Orthorhombic Nb3W4Mo from first principles

The starting structure is that of W (Im-3m), with 3/8 of the W replaced by Nb and 1/8 of the W replaced by Mo in one ordered arrangement.

How was it computed?
PBE: plane-wave DFT (VASP), gave the structure
PET-OMat-S: machine-learned potential, relaxed for itself

Computing times, on virtual CPUs of a shared server
Method | k-points | One run
PBE (VASP) | 15×15×2 | 2.6 min on 4 CPUs
LAK (VASP) | 15×15×2 | 10 min on 6 CPUs
PET-OMat-S | n/a | under 1 s on 1 CPU
One run is the wall time to compute the 8-atom cell from scratch, at fixed geometry with those k-points, plus any analysis of its bands, orbitals and charges, which differs between methods.

The density of states is a broadened average over interpolated bands, and can be 20% or more from the value at the Fermi level itself. The k-mesh alone can make changes of about 3% in the density of states, so its trend here is hardly resolved.

What does the calculation predict?
Method | Formation energy (eV/atom) | Volume per atom (Å³) | Bulk modulus (GPa) | Density of states at E_F (states/eV per atom)
PBE | −0.024 | 16.76 | n/a | 0.63
PET-OMat-S | −0.016 | 16.86 | 232 | n/a

It has no band gap in PBE, and the states at the Fermi level are mainly Nb d and W d.

What is known of its stability?
At 0 K, PET-OMat-S finds no imaginary vibration in a supercell of 32 atoms.

Where are the atoms?
The crystal is orthorhombic, Cmm2 (No. 35), with a = 3.212 Å, b = 4.546 Å, c = 18.363 Å. Its sites are Nb 2a (0, 0, 0.0083), 2a (0, 0, 0.7423), 2b (0, 1/2, 0.8752); Mo 2a (0, 0, 0.2535); W 2b (0, 1/2, 0.1337), 2b (0, 1/2, 0.3744), 2a (0, 0, 0.4960), 2b (0, 1/2, 0.6167).